Relaxed structures from a DFT study of interstitial Ti in Nb2O5 (C2/c)

They can include metastable forms and reference structures, such as a clean host or a free molecule. Learned potentials proposed many of the starting structures, and made any amorphous part.

A periodic cell (Nb20O50Ti, charge +3, net moment 1 μB), relaxed in HSE06:
71
Lattice="6.3972 -7.3394 0.0298 -7.8231 -2.4465 5.3619 -4.9713 -7.3394 -5.4214" pbc="T T T"
Nb -3.518 -11.02 -4.085
Nb -0.753 -13.521 -4.031
O -5.308 -6.798 -4.044
Nb -3.495 -6.328 -3.95
O -1.74 -15.03 -3.377
O -1.704 -10.118 -3.407
O 2.078 -11.852 -2.936
O -4.196 -9.497 -2.871
O -0.759 -12.497 -2.572
O -7.147 -10.082 -2.601
O -0.755 -7.594 -2.593
O -3.236 -11.894 -2.066
O -3.261 -6.961 -2.037
O 3.15 -9.434 -1.948
Nb -4.101 -13.442 -1.431
Nb -1.436 -10.969 -1.353
Nb -7.829 -8.585 -1.402
Nb -4.249 -8.548 -1.363
O -6.05 -7.923 -1.38
Nb -1.405 -6.031 -1.374
Nb 2.166 -10.935 -1.293
O 0.367 -10.344 -1.321
Nb 2.165 -6.077 -1.284
O 0.376 -5.421 -1.319
O -6.018 -12.884 -1.245
O -8.833 -11.903 -0.757
O -2.498 -14.367 -0.694
O -2.447 -9.442 -0.724
O 3.965 -6.997 -0.664
O -2.45 -4.548 -0.716
O -4.941 -10.052 -0.179
O -4.947 -5.187 -0.205
O 1.474 -2.726 -0.157
O 1.47 -7.607 -0.105
O -5.012 -14.916 -0.021
O -7.785 -14.401 0.143
O -1.585 -11.976 0.115
O -7.843 -9.555 0.095
O -1.45 -7.055 0.104
O -1.441 -2.179 0.157
Ti -6.17 -13.502 0.648
O -10.339 -10.168 0.626
O -3.954 -2.811 0.636
O -4.156 -12.602 0.731
O -3.962 -7.676 0.653
O 2.484 -5.224 0.693
O -6.701 -11.767 1.32
Nb -8.547 -11.037 1.311
O -0.349 -9.253 1.326
Nb -2.096 -8.523 1.285
O -6.799 -6.784 1.298
Nb -8.577 -6.158 1.324
Nb -4.989 -6.163 1.277
Nb -2.119 -3.704 1.318
Nb -4.834 -10.841 1.404
Nb 1.447 -8.629 1.351
O -0.342 -4.348 1.368
O -3.145 -10.102 1.993
O -9.583 -7.693 1.998
O -3.159 -5.245 1.986
O 0.724 -7.089 2.545
O -5.655 -4.645 2.501
O -5.719 -9.512 2.557
O -2.143 -7.596 2.796
O -8.602 -5.146 2.784
O -4.663 -7.022 3.365
O -4.663 -2.124 3.354
Nb -2.951 -6.043 3.89
Nb -5.676 -3.655 3.972
Nb -2.845 -10.976 4.066
O -1.06 -10.341 4.053

A periodic cell (Nb20O50Ti, charge +2, net moment 2 μB), relaxed in HSE06:
71
Lattice="6.3972 -7.3394 0.0298 -7.8231 -2.4465 5.3619 -4.9713 -7.3394 -5.4214" pbc="T T T"
Nb -3.605 -11.049 -4.067
O -5.311 -6.763 -4.083
Nb -3.527 -6.141 -4.094
Nb -0.716 -13.469 -4.049
O -1.729 -15.007 -3.382
O -1.75 -10.152 -3.385
O -4.237 -9.528 -2.851
O 2.274 -11.959 -2.827
O -0.723 -7.614 -2.688
O -0.732 -12.49 -2.573
O -7.158 -10.052 -2.583
O -3.237 -11.886 -2.037
O 3.129 -9.398 -2.012
O -3.237 -7.014 -2.032
Nb -7.871 -8.47 -1.469
O 0.278 -5.501 -1.519
Nb -4.246 -13.408 -1.395
O -6.04 -12.771 -1.4
Nb -1.449 -10.951 -1.378
Nb 2.145 -10.936 -1.36
O 0.354 -10.328 -1.402
Nb -4.277 -8.558 -1.357
O -6.072 -7.891 -1.409
Nb -1.598 -6.112 -1.311
Nb 2.223 -6.007 -1.221
O -2.436 -14.311 -0.752
O -8.829 -11.861 -0.744
O -2.45 -9.439 -0.708
O 3.967 -6.986 -0.668
O -2.465 -4.545 -0.688
O -4.919 -14.929 -0.167
O -4.951 -10.033 -0.166
O -4.938 -5.138 -0.181
O 1.437 -7.594 -0.13
O 1.465 -2.711 -0.119
O -7.864 -14.389 0.09
O -1.415 -11.913 0.129
O -1.476 -2.156 0.134
O -7.819 -9.372 0.199
O -1.452 -7.073 0.152
O -10.347 -10.131 0.605
O -3.963 -2.771 0.645
O -3.968 -12.532 0.664
O -3.953 -7.652 0.651
O 2.444 -5.217 0.72
O -6.799 -11.688 1.248
Nb -8.633 -11.19 1.193
Nb -5.021 -11.001 1.346
O -0.378 -9.237 1.336
Nb -2.182 -8.618 1.341
Nb 1.402 -8.583 1.343
O -6.737 -6.81 1.261
Nb -4.9 -6.087 1.31
Nb -8.619 -5.978 1.26
O -0.396 -4.349 1.3
Nb -2.188 -3.654 1.329
Ti -7.455 -8.511 1.938
O -9.417 -7.728 1.901
O -3.199 -10.101 2.005
O -3.169 -5.213 1.986
O -5.773 -9.463 2.43
O -5.677 -4.638 2.535
O 0.735 -7.066 2.553
O -2.179 -7.598 2.813
O -8.584 -5.147 2.815
O -4.66 -6.983 3.368
O -4.666 -2.109 3.367
Nb -2.886 -10.958 4.039
O -1.085 -10.327 4.029
Nb -2.837 -6.101 4.005
Nb -5.702 -3.621 4.006

A periodic cell (Nb20O50Ti, charge +3, net moment 1 μB), relaxed in HSE06:
71
Lattice="6.3972 -7.3394 0.0298 -7.8231 -2.4465 5.3619 -4.9713 -7.3394 -5.4214" pbc="T T T"
Nb -0.688 -13.402 -4.119
Nb -3.579 -11.047 -4.127
O -5.336 -6.798 -4.117
Nb -3.542 -6.179 -4.086
O -1.733 -14.986 -3.415
O -1.741 -10.132 -3.42
O 2.138 -11.972 -2.865
O -4.24 -9.53 -2.907
O -0.726 -12.485 -2.605
O -7.187 -10.031 -2.622
O -0.764 -7.626 -2.585
O 3.147 -9.44 -2.051
O -3.254 -7.008 -2.053
O -3.249 -11.906 -2.041
Nb -1.542 -10.928 -1.516
O -6.034 -12.753 -1.363
Nb 2.286 -10.99 -1.418
Nb -7.83 -8.522 -1.369
Nb -4.264 -8.538 -1.436
O -6.044 -7.886 -1.385
Nb -1.439 -6.129 -1.39
O 0.335 -5.467 -1.362
Nb -4.245 -13.411 -1.328
Nb 2.14 -6.094 -1.35
O 0.362 -10.43 -1.228
O -8.859 -11.878 -0.76
O -2.444 -14.327 -0.707
O -2.448 -9.449 -0.745
O 3.935 -6.988 -0.714
O -2.511 -4.573 -0.713
O -4.937 -10.058 -0.203
O 1.442 -7.598 -0.165
O 1.44 -2.732 -0.187
O -4.938 -14.94 -0.15
O -5.025 -5.121 -0.035
O -7.861 -14.383 0.062
O -7.85 -9.507 0.113
O -1.461 -7.101 0.109
O -1.594 -2.182 0.098
O -1.403 -11.944 0.153
O -3.927 -12.556 0.649
O -10.363 -10.143 0.595
O -3.955 -7.712 0.642
Ti 0.211 -11.044 0.659
O 2.426 -5.222 0.671
O -4.161 -2.805 0.717
O -6.752 -11.676 1.323
Nb -8.531 -11.037 1.275
Nb -4.955 -11.011 1.289
O -0.316 -9.315 1.337
Nb -2.162 -8.579 1.325
O -6.747 -6.789 1.332
Nb -8.591 -6.176 1.315
O -0.416 -4.329 1.31
Nb -2.196 -3.701 1.339
Nb 1.553 -8.388 1.417
Nb -4.937 -6.316 1.426
O -3.144 -10.108 1.967
O -9.574 -7.683 1.973
O -3.196 -5.239 2.013
O -5.753 -4.511 2.418
O -5.636 -9.486 2.503
O 0.668 -7.058 2.574
O -2.191 -7.588 2.787
O -8.596 -5.148 2.773
O -4.698 -6.954 3.339
O -4.685 -2.088 3.4
Nb -2.872 -10.96 4.023
Nb -2.844 -6.021 4.004
O -1.07 -10.334 4.055
Nb -5.668 -3.589 4.052

A periodic cell (Nb20O50Ti, charge +4), relaxed in DD-RSH-CAM:
71
Lattice="6.3972 -7.3394 0.0298 -7.8231 -2.4465 5.3619 -4.9713 -7.3394 -5.4214" pbc="T T T"
O 1.067 -14.102 -4.103
Nb -0.695 -13.402 -4.141
Nb -3.603 -11.052 -4.138
Nb -3.552 -6.167 -4.057
O -1.741 -14.983 -3.413
O -1.69 -10.117 -3.388
O 2.131 -11.978 -2.851
O -4.204 -9.56 -2.894
O -7.219 -10.026 -2.66
O -0.734 -12.493 -2.629
O -0.773 -7.591 -2.625
O 3.133 -9.458 -2.056
O -3.254 -7.02 -2.08
O -3.216 -11.915 -2.024
Nb -1.574 -10.934 -1.599
O -6.034 -12.789 -1.362
Nb 2.269 -10.995 -1.413
Nb -4.248 -8.556 -1.438
Nb -7.823 -8.507 -1.391
O -6.033 -7.934 -1.412
Nb -1.443 -6.133 -1.395
O 0.331 -5.502 -1.355
Nb -4.262 -13.442 -1.294
Nb 2.134 -6.11 -1.34
O 0.327 -10.482 -1.152
O -8.857 -11.884 -0.754
O -2.442 -9.471 -0.757
O -2.412 -14.309 -0.699
O 3.928 -7.005 -0.704
O -2.542 -4.584 -0.715
O -4.918 -10.053 -0.191
O 1.456 -2.723 -0.165
O -4.904 -14.922 -0.122
O 1.447 -7.582 -0.139
O -7.882 -14.399 0.028
O -5.024 -5.105 0.014
O -7.856 -9.5 0.082
O -1.477 -7.123 0.081
O -1.638 -2.201 0.076
O -1.333 -11.809 0.194
O -3.897 -12.534 0.63
O -10.37 -10.126 0.583
O -3.956 -7.722 0.618
O 2.425 -5.207 0.672
O -4.225 -2.805 0.711
Ti 0.255 -11.093 0.758
Nb -8.494 -10.994 1.248
O -6.737 -11.63 1.319
Nb -4.933 -10.991 1.296
O -0.311 -9.338 1.335
Nb -2.154 -8.59 1.311
O -6.745 -6.739 1.329
Nb -8.603 -6.168 1.312
O -0.426 -4.313 1.299
Nb -2.206 -3.707 1.326
Nb 1.544 -8.374 1.426
Nb -4.92 -6.356 1.441
O -3.154 -10.096 1.98
O -9.568 -7.652 1.986
O -3.207 -5.238 2.018
O -5.748 -4.483 2.412
O -5.626 -9.485 2.519
O 0.678 -7.065 2.602
O -2.201 -7.584 2.746
O -8.609 -5.133 2.75
O -4.705 -6.958 3.331
O -4.695 -2.09 3.41
Nb -2.887 -10.976 4.016
Nb -2.854 -6.024 3.992
O -1.073 -10.379 4.067
Nb -5.668 -3.555 4.102

A periodic cell (Nb20O50Ti, charge +3, net moment 1 μB), relaxed in DD-RSH-CAM:
71
Lattice="6.3972 -7.3394 0.0298 -7.8231 -2.4465 5.3619 -4.9713 -7.3394 -5.4214" pbc="T T T"
Nb -3.514 -11.014 -4.074
Nb -0.753 -13.505 -4.047
O -5.308 -6.762 -4.042
Nb -3.492 -6.322 -3.952
O -1.738 -15.01 -3.374
O -1.706 -10.103 -3.402
O 2.101 -11.872 -2.884
O -4.185 -9.508 -2.846
O -0.769 -12.482 -2.602
O -7.163 -10.063 -2.629
O -0.758 -7.587 -2.617
O -3.244 -11.913 -2.069
O -3.258 -6.974 -2.05
O 3.148 -9.442 -1.948
Nb -4.111 -13.453 -1.422
Nb -1.44 -10.977 -1.363
Nb -7.834 -8.588 -1.416
Nb -4.248 -8.55 -1.358
O -6.054 -7.958 -1.385
Nb -1.412 -6.036 -1.386
O -6.053 -12.925 -1.252
Nb 2.171 -10.941 -1.283
O 0.362 -10.384 -1.312
Nb 2.163 -6.091 -1.266
O 0.374 -5.459 -1.319
O -8.827 -11.923 -0.761
O -2.509 -14.374 -0.697
O -2.448 -9.456 -0.719
O 3.968 -7.006 -0.658
O -2.447 -4.559 -0.707
O -4.928 -10.03 -0.152
O -4.928 -5.174 -0.17
O 1.487 -7.6 -0.088
O 1.492 -2.718 -0.131
O -4.999 -14.904 0.006
O -7.804 -14.39 0.108
O -1.598 -11.989 0.089
O -7.861 -9.564 0.067
O -1.469 -7.069 0.072
O -1.454 -2.186 0.136
O -10.339 -10.16 0.618
O -3.961 -7.662 0.644
O -3.952 -2.797 0.641
Ti -6.152 -13.48 0.695
O -4.157 -12.578 0.731
O 2.478 -5.215 0.685
O -6.702 -11.737 1.329
Nb -8.553 -11.03 1.302
O -0.343 -9.212 1.321
Nb -2.097 -8.525 1.267
O -6.797 -6.751 1.298
Nb -8.578 -6.153 1.313
Nb -4.985 -6.159 1.285
Nb -2.124 -3.697 1.312
Nb -4.825 -10.83 1.411
Nb 1.456 -8.622 1.359
O -0.343 -4.306 1.359
O -3.143 -10.093 1.997
O -9.576 -7.684 2.002
O -3.149 -5.242 2.003
O -5.638 -4.66 2.526
O -5.695 -9.515 2.584
O 0.736 -7.095 2.563
O -2.16 -7.593 2.76
O -8.619 -5.14 2.757
O -4.666 -2.135 3.346
O -4.653 -7.035 3.369
Nb -2.961 -6.069 3.883
O -1.06 -10.387 4.042
Nb -5.671 -3.664 3.981
Nb -2.852 -10.986 4.059

A periodic cell (Nb20O50Ti, charge +2), relaxed in DD-RSH-CAM:
71
Lattice="6.3972 -7.3394 0.0298 -7.8231 -2.4465 5.3619 -4.9713 -7.3394 -5.4214" pbc="T T T"
Nb -0.718 -13.456 -4.05
Nb -3.606 -11.038 -4.053
O -5.303 -6.715 -4.081
Nb -3.519 -6.133 -4.087
O -1.726 -14.994 -3.381
O -1.746 -10.145 -3.375
O 2.302 -11.968 -2.802
O -4.219 -9.531 -2.823
O -0.768 -7.612 -2.721
O -0.74 -12.481 -2.583
O -7.178 -10.042 -2.61
O -3.238 -11.891 -2.032
O 3.128 -9.411 -2.013
O -3.226 -7.014 -2.037
O 0.278 -5.572 -1.55
Nb -7.876 -8.47 -1.488
Nb -4.244 -13.416 -1.396
O -6.042 -12.813 -1.403
Nb -1.448 -10.949 -1.395
O 0.357 -10.369 -1.4
O -6.069 -7.929 -1.41
Nb 2.155 -10.949 -1.345
Nb -4.267 -8.554 -1.347
Nb -1.582 -6.117 -1.314
Nb 2.248 -6.009 -1.184
O -2.437 -14.313 -0.76
O -8.834 -11.874 -0.74
O -2.445 -9.449 -0.705
O -2.462 -4.561 -0.682
O 3.991 -7.003 -0.645
O -4.932 -5.133 -0.152
O -4.899 -14.915 -0.142
O -4.934 -10.015 -0.136
O 1.458 -7.59 -0.1
O 1.479 -2.701 -0.093
O -7.881 -14.394 0.069
O -1.427 -11.919 0.111
O -7.853 -9.389 0.15
O -1.464 -7.078 0.136
O -1.492 -2.178 0.113
O -10.354 -10.123 0.597
O -3.959 -7.641 0.649
O -3.966 -2.767 0.639
O -3.962 -12.52 0.666
O 2.451 -5.194 0.751
Nb -8.642 -11.188 1.18
Nb -8.638 -5.947 1.24
O -6.799 -11.643 1.251
O -0.383 -9.203 1.337
Nb -2.188 -8.609 1.336
O -6.773 -6.787 1.257
Nb -4.923 -6.091 1.323
O -0.398 -4.315 1.308
Nb -2.198 -3.658 1.324
Nb -5.025 -10.97 1.37
Nb 1.403 -8.584 1.352
Ti -7.438 -8.573 1.892
O -9.379 -7.691 1.876
O -3.197 -10.087 2.017
O -3.183 -5.207 1.986
O -5.758 -9.466 2.447
O 0.747 -7.075 2.568
O -5.672 -4.648 2.555
O -2.19 -7.591 2.794
O -8.596 -5.126 2.783
O -4.653 -6.989 3.359
O -4.67 -2.119 3.36
Nb -2.889 -10.963 4.042
O -1.085 -10.365 4.034
Nb -2.848 -6.11 3.993
Nb -5.701 -3.629 4.014

A periodic cell (Nb20O50Ti, charge +3, net moment 1 μB), relaxed in DD-RSH-CAM:
71
Lattice="6.3972 -7.3394 0.0298 -7.8231 -2.4465 5.3619 -4.9713 -7.3394 -5.4214" pbc="T T T"
O 1.069 -14.097 -4.091
Nb -0.688 -13.405 -4.138
Nb -3.575 -11.044 -4.12
Nb -3.533 -6.171 -4.077
O -1.731 -14.977 -3.41
O -1.732 -10.127 -3.403
O -4.224 -9.546 -2.881
O 2.148 -11.979 -2.847
O -0.744 -12.48 -2.643
O -7.204 -10.025 -2.649
O -0.779 -7.607 -2.613
O 3.14 -9.458 -2.055
O -3.257 -7.02 -2.063
O -3.238 -11.919 -2.037
Nb -1.55 -10.952 -1.521
O -6.036 -12.79 -1.364
Nb 2.274 -11 -1.41
Nb -7.837 -8.531 -1.376
Nb -4.258 -8.548 -1.427
O -6.044 -7.933 -1.396
Nb -1.445 -6.132 -1.402
O 0.332 -5.503 -1.367
Nb -4.248 -13.424 -1.31
Nb 2.141 -6.097 -1.345
O 0.331 -10.47 -1.235
O -8.856 -11.889 -0.752
O -2.441 -14.336 -0.702
O -2.442 -9.468 -0.747
O 3.934 -7.001 -0.708
O -2.522 -4.579 -0.715
O -4.919 -10.05 -0.177
O 1.457 -2.719 -0.153
O -4.921 -14.932 -0.133
O 1.456 -7.575 -0.138
O -7.879 -14.398 0.028
O -5.011 -5.11 -0.009
O -1.42 -11.933 0.123
O -7.864 -9.516 0.092
O -1.478 -7.11 0.081
O -1.608 -2.195 0.073
O -3.932 -12.548 0.641
O -10.361 -10.128 0.599
O -3.955 -7.705 0.633
Ti 0.231 -11.024 0.71
O 2.426 -5.208 0.662
O -4.165 -2.783 0.717
O -6.753 -11.635 1.313
Nb -8.535 -11.03 1.268
Nb -4.952 -11.005 1.301
O -0.317 -9.285 1.345
Nb -2.168 -8.573 1.316
O -6.747 -6.755 1.334
Nb -8.592 -6.159 1.3
O -0.414 -4.297 1.31
Nb -2.196 -3.697 1.328
Nb 1.561 -8.376 1.424
Nb -4.934 -6.312 1.424
O -3.146 -10.093 1.973
O -9.572 -7.662 1.975
O -3.19 -5.229 2.017
O -5.625 -9.498 2.529
O -5.732 -4.528 2.465
O 0.691 -7.06 2.599
O -8.606 -5.133 2.744
O -2.195 -7.58 2.76
O -4.695 -6.967 3.326
O -4.687 -2.096 3.4
Nb -2.877 -10.969 4.013
Nb -2.85 -6.027 3.991
O -1.075 -10.375 4.064
Nb -5.664 -3.595 4.063

A periodic cell (Nb20O50Ti, charge +2), relaxed in HSE06:
71
Lattice="6.3972 -7.3394 0.0298 -7.8231 -2.4465 5.3619 -4.9713 -7.3394 -5.4214" pbc="T T T"
Nb -3.525 -11.036 -4.078
Nb -0.729 -13.505 -4.03
O -5.299 -6.836 -4.025
Nb -3.504 -6.312 -3.959
O -1.742 -15.036 -3.378
O -1.7 -10.115 -3.407
O 2.061 -11.857 -2.938
O -4.202 -9.508 -2.857
O -0.758 -12.507 -2.553
O -7.146 -10.075 -2.596
O -0.751 -7.595 -2.601
O -3.221 -11.883 -2.063
O 3.151 -9.443 -1.954
O -3.255 -6.962 -2.039
Nb -4.112 -13.436 -1.427
Nb -1.435 -10.966 -1.353
Nb -7.833 -8.574 -1.405
Nb -4.251 -8.542 -1.363
O -6.049 -7.916 -1.38
Nb -1.403 -6.029 -1.383
O -5.963 -12.852 -1.316
Nb 2.164 -10.95 -1.313
O 0.366 -10.34 -1.32
Nb 2.175 -6.07 -1.293
O 0.37 -5.422 -1.325
O -2.475 -14.365 -0.68
O -8.865 -11.883 -0.742
O -2.445 -9.44 -0.72
O 3.957 -7.016 -0.663
O -2.456 -4.553 -0.723
O -4.941 -10.037 -0.173
O -4.955 -5.189 -0.204
O 1.458 -7.613 -0.108
O 1.461 -2.722 -0.138
O -5 -14.92 -0.032
O -1.571 -11.967 0.122
O -7.841 -9.55 0.091
O -1.45 -7.056 0.097
O -7.807 -14.472 0.161
O -1.442 -2.192 0.156
Ti -6.207 -13.473 0.574
O -10.34 -10.16 0.635
O -3.96 -7.673 0.65
O -3.951 -2.813 0.643
O -4.14 -12.588 0.729
O 2.466 -5.234 0.702
O -6.699 -11.755 1.313
Nb -8.55 -11.039 1.3
O -0.346 -9.248 1.34
Nb -2.083 -8.518 1.29
O -6.795 -6.781 1.309
Nb -8.563 -6.159 1.32
Nb -4.969 -6.159 1.285
Nb -2.132 -3.718 1.334
Nb -4.819 -10.845 1.403
Nb 1.463 -8.623 1.35
O -0.345 -4.357 1.36
O -3.193 -5.226 1.947
O -3.136 -10.101 1.993
O -9.579 -7.687 2.001
O -5.669 -4.644 2.508
O -5.716 -9.528 2.559
O 0.737 -7.097 2.55
O -2.152 -7.583 2.79
O -8.598 -5.145 2.782
O -4.7 -7.034 3.367
O -4.665 -2.128 3.366
Nb -2.93 -6.027 3.932
Nb -5.678 -3.659 3.98
Nb -2.848 -10.987 4.075
O -1.067 -10.34 4.064

A periodic cell (Nb20O50Ti, charge +4), relaxed in HSE06:
71
Lattice="6.3972 -7.3394 0.0298 -7.8231 -2.4465 5.3619 -4.9713 -7.3394 -5.4214" pbc="T T T"
Nb -3.511 -10.998 -4.105
O -5.323 -6.772 -4.068
Nb -0.781 -13.516 -4.047
Nb -3.499 -6.361 -3.955
O -1.747 -15.006 -3.382
O -1.728 -10.105 -3.418
O 2.07 -11.84 -2.946
O -4.215 -9.475 -2.897
O -0.775 -12.481 -2.594
O -7.153 -10.05 -2.627
O -0.765 -7.589 -2.619
O -3.265 -11.891 -2.078
O 3.133 -9.42 -1.951
O -3.274 -6.95 -2.049
Nb -4.135 -13.434 -1.448
Nb -1.457 -10.969 -1.37
Nb -7.836 -8.568 -1.413
Nb -4.266 -8.548 -1.379
O -6.064 -7.907 -1.385
Nb -1.425 -6.014 -1.39
Nb 2.153 -10.884 -1.258
O 0.355 -10.34 -1.332
Nb 2.131 -6.096 -1.277
O 0.363 -5.409 -1.334
O -6.074 -12.906 -1.19
O -8.835 -11.904 -0.787
O -2.538 -14.359 -0.717
O -2.469 -9.44 -0.741
O 3.981 -6.963 -0.677
O -2.459 -4.533 -0.722
O -4.965 -10.042 -0.197
O -4.961 -5.179 -0.221
O 1.464 -2.722 -0.184
O 1.474 -7.593 -0.115
O -5.028 -14.906 -0.009
O -1.618 -11.975 0.098
O -7.859 -9.555 0.075
O -1.463 -7.048 0.084
O -1.44 -2.149 0.135
O -7.742 -14.265 0.165
O -10.349 -10.181 0.592
O -3.969 -7.666 0.647
O -3.97 -2.798 0.624
Ti -6.152 -13.552 0.736
O -4.213 -12.6 0.712
O 2.494 -5.206 0.665
Nb -5.038 -6.169 1.242
O -6.705 -11.789 1.315
Nb -8.546 -11.039 1.292
O -0.36 -9.254 1.289
Nb -2.115 -8.513 1.256
O -6.828 -6.795 1.267
Nb -8.604 -6.155 1.304
Nb -2.09 -3.656 1.286
Nb -4.853 -10.822 1.387
Nb 1.413 -8.619 1.359
O -0.34 -4.332 1.358
O -3.16 -10.1 1.974
O -9.604 -7.692 1.983
O -3.124 -5.235 1.985
O -5.736 -9.5 2.548
O 0.69 -7.081 2.523
O -5.645 -4.657 2.474
O -2.146 -7.615 2.788
O -8.625 -5.139 2.757
O -4.677 -2.117 3.32
O -4.648 -7.013 3.36
Nb -2.998 -6.03 3.789
Nb -5.676 -3.658 3.946
Nb -2.844 -10.945 4.037
O -1.057 -10.337 4.014

A periodic cell (Nb20O50Ti, charge +2), relaxed in DD-RSH-CAM:
71
Lattice="6.3972 -7.3394 0.0298 -7.8231 -2.4465 5.3619 -4.9713 -7.3394 -5.4214" pbc="T T T"
Nb -3.52 -11.029 -4.07
Nb -0.734 -13.504 -4.029
O -5.295 -6.799 -4.021
Nb -3.503 -6.296 -3.949
O -1.734 -15.027 -3.373
O -1.699 -10.106 -3.403
O 2.065 -11.844 -2.944
O -4.184 -9.517 -2.833
O -0.771 -12.502 -2.568
O -7.162 -10.067 -2.623
O -0.763 -7.591 -2.624
O -3.219 -11.895 -2.068
O -3.263 -6.967 -2.054
O 3.148 -9.455 -1.96
Nb -4.098 -13.44 -1.414
Nb -1.443 -10.973 -1.358
Nb -7.836 -8.587 -1.413
Nb -4.244 -8.55 -1.352
O -6.048 -7.964 -1.38
Nb -1.405 -6.043 -1.389
O -5.959 -12.874 -1.318
Nb 2.165 -10.962 -1.319
O 0.364 -10.383 -1.319
Nb 2.185 -6.074 -1.285
O 0.372 -5.468 -1.325
O -2.473 -14.38 -0.679
O -8.867 -11.888 -0.732
O -2.446 -9.451 -0.715
O 3.96 -7.021 -0.655
O -2.452 -4.566 -0.73
O -4.929 -5.179 -0.179
O -4.923 -10.031 -0.145
O 1.476 -7.602 -0.082
O 1.479 -2.714 -0.116
O -5.014 -14.889 -0.014
O -1.587 -11.977 0.101
O -7.854 -9.563 0.073
O -1.472 -7.067 0.077
O -1.46 -2.199 0.13
O -7.797 -14.472 0.162
Ti -6.227 -13.469 0.543
O -10.346 -10.137 0.635
O -3.963 -7.661 0.646
O -3.954 -2.8 0.631
O -4.141 -12.582 0.715
O 2.472 -5.223 0.698
O -6.704 -11.761 1.297
Nb -8.555 -11.038 1.288
O -0.349 -9.201 1.339
Nb -2.099 -8.515 1.293
O -6.787 -6.736 1.31
Nb -8.565 -6.155 1.314
Nb -4.958 -6.147 1.3
Nb -2.141 -3.714 1.322
Nb -4.827 -10.854 1.414
Nb 1.467 -8.621 1.355
O -0.346 -4.313 1.354
O -3.147 -10.093 1.998
O -9.578 -7.677 2.002
O -3.182 -5.214 1.962
O -5.652 -4.647 2.531
O -5.697 -9.541 2.58
O 0.765 -7.105 2.579
O -2.168 -7.574 2.774
O -8.615 -5.138 2.758
O -4.702 -7.043 3.372
O -4.665 -2.139 3.362
Nb -2.922 -6.027 3.948
Nb -5.672 -3.662 3.991
Nb -2.857 -10.991 4.064
O -1.07 -10.383 4.06

A periodic cell (Nb20O50Ti, charge +4), relaxed in DD-RSH-CAM:
71
Lattice="6.3972 -7.3394 0.0298 -7.8231 -2.4465 5.3619 -4.9713 -7.3394 -5.4214" pbc="T T T"
Nb -0.78 -13.507 -4.051
Nb -3.507 -10.991 -4.096
O -5.319 -6.739 -4.063
Nb -3.494 -6.357 -3.951
O -1.745 -14.991 -3.376
O -1.728 -10.096 -3.412
O 2.075 -11.823 -2.95
O -4.201 -9.485 -2.872
O -7.17 -10.037 -2.655
O -0.787 -12.473 -2.612
O -0.776 -7.584 -2.645
O -3.264 -11.905 -2.085
O -3.279 -6.958 -2.06
O 3.129 -9.43 -1.952
Nb -4.128 -13.441 -1.442
Nb -1.461 -10.977 -1.375
Nb -7.84 -8.58 -1.425
Nb -4.264 -8.557 -1.369
O -6.066 -7.948 -1.383
Nb -1.428 -6.024 -1.4
Nb 2.156 -10.895 -1.261
O 0.353 -10.379 -1.325
Nb 2.135 -6.102 -1.265
O 0.363 -5.45 -1.332
O -6.069 -12.928 -1.181
O -8.839 -11.917 -0.786
O -2.542 -14.37 -0.714
O -2.469 -9.452 -0.733
O 3.985 -6.969 -0.67
O -2.46 -4.545 -0.725
O -4.951 -10.029 -0.169
O -4.941 -5.169 -0.195
O 1.479 -2.714 -0.161
O 1.493 -7.582 -0.093
O -5.024 -14.891 0.014
O -1.637 -11.988 0.076
O -7.874 -9.569 0.051
O -1.485 -7.06 0.058
O -1.459 -2.16 0.111
O -7.73 -14.255 0.164
O -10.353 -10.17 0.588
O -3.971 -7.653 0.642
O -3.973 -2.785 0.612
Ti -6.142 -13.539 0.728
O -4.225 -12.591 0.711
O 2.5 -5.195 0.659
O -6.708 -11.785 1.306
Nb -8.551 -11.037 1.282
O -0.358 -9.209 1.288
Nb -2.121 -8.509 1.25
O -6.822 -6.759 1.269
Nb -8.603 -6.153 1.297
Nb -5.028 -6.159 1.254
O -0.34 -4.291 1.349
Nb -2.098 -3.654 1.276
Nb -4.854 -10.821 1.396
Nb 1.419 -8.613 1.364
O -3.168 -10.09 1.979
O -9.604 -7.684 1.989
O -3.115 -5.224 2.003
O 0.705 -7.085 2.541
O -5.63 -4.667 2.498
O -5.719 -9.511 2.571
O -8.644 -5.133 2.732
O -2.159 -7.6 2.763
O -4.68 -2.127 3.311
O -4.641 -7.022 3.367
Nb -3 -6.041 3.793
Nb -2.852 -10.952 4.03
O -1.061 -10.38 4.009
Nb -5.674 -3.663 3.954
